Relaxed structures: WCr2PtN

One point defect at a time was put into WCr2PtN: Pt vacancy; C interstitial. The perfect cell has 40 atoms. Its lattice was held, and the atoms relaxed.

WCr2PtN (P4/mmm), spin-polarized, relaxed in PBEsol:
{"group": "P4/mmm", "cell": {"a": 3.856, "c": 4.005}, "sites": [["Cr", "2e", 0, 0.5, 0.5], ["N", "1b", 0, 0, 0.5], ["Pt", "1c", 0.5, 0.5, 0], ["W", "1a", 0, 0, 0]]}

A neutral Pt vacancy in WCr2PtN (P4/mmm), 40-atom cell, spin-polarized, relaxed in PBEsol (doubtful: a reported test of magnetic order or of stability may not show what is said of it):
{"group": "I4/mmm", "cell": {"a": 7.711, "c": 16.021}, "sites": [["Cr", "16n", 0, 0.2467, 0.1215], ["Cr", "16n", 0, 0.2519, 0.367], ["N", "16m", 0.2491, 0.2491, 0.3791], ["Pt", "2a", 0, 0, 0], ["Pt", "4c", 0, 0.5, 0], ["Pt", "4d", 0, 0.5, 0.25], ["Pt", "4e", 0, 0, 0.2466], ["W", "8f", 0.25, 0.25, 0.25], ["W", "8h", 0.1889, 0.1889, 0.5]]}

A neutral C interstitial in WCr2PtN (P4/mmm), 40-atom cell, spin-polarized, relaxed in PBEsol:
{"group": "I4/mmm", "cell": {"a": 7.711, "c": 16.021}, "sites": [["C", "2b", 0, 0, 0.5], ["Cr", "8i", 0, 0.2486, 0], ["Cr", "8j", 0, 0.2509, 0.5], ["Cr", "16n", 0, 0.2518, 0.2484], ["N", "8f", 0.25, 0.25, 0.25], ["N", "8h", 0.2476, 0.2476, 0], ["Pt", "4e", 0, 0, 0.1248], ["Pt", "4e", 0, 0, 0.3661], ["Pt", "8g", 0, 0.5, 0.1248], ["W", "16m", 0.2459, 0.2459, 0.1249]]}
